Tetragonal Mo5WRu4 from first principles

Mo5WRu4 was derived from V5CrRu4 (P4/mmm) by replacing Cr by W, then replacing V by Mo.

How was it computed?
We optimised the atoms and lattice with plane-wave r2SCAN in our DFT code, keeping the symmetry. For comparison we relaxed it with the machine-learned potential PET-OMat-S.

Computing times, on virtual CPUs of a shared AMD EPYC server
Method | k-points | One run
r2SCAN (our DFT code) | 10×10×2 | 60 s on 1 CPU
r2SCAN+SOC (our DFT code) | 10×10×2 | 97 s on 2 CPUs
MS1 (VASP) | 10×10×2 | not given
PET-OMat-S | n/a | under 1 s on 1 CPU
One run is the wall time to compute the 10-atom cell from scratch, at fixed geometry with those k-points, plus any analysis of its bands, orbitals and charges, which differs between methods.

A machine-learned potential finds that this structure, once disturbed, distorts and gains at least 145 meV per atom. The density of states is a broadened average over interpolated bands, and can be 20% or more from the value at the Fermi level itself.

Where are the atoms?
The crystal is tetragonal (P4/mmm). Its primitive cell in extended XYZ format, in Å:
10
Lattice="3.2069 0 0 0 3.2069 0 0 0 14.6124" pbc="T T T"
Mo 0 0 0
Mo 0 0 2.728
Mo 0 0 11.884
Mo 0 0 5.789
Mo 0 0 8.823
W 1.603 1.603 7.306
Ru 1.603 1.603 1.487
Ru 1.603 1.603 13.125
Ru 1.603 1.603 4.269
Ru 1.603 1.603 10.343

What is known of its stability?
At 0 K, r2SCAN finds it unstable against strain. In r2SCAN it is unstable against its elements.

What does the calculation predict?
Method | Formation energy (eV/atom) | Volume per atom (Å³) | Density of states at E_F (states/eV per atom)
r2SCAN | 0.252 | 15.03 | 1.22
PET-OMat-S | 0.231 | 15.23 | n/a

It has no band gap in r2SCAN, and the states at the Fermi level are mainly Mo d and Ru d.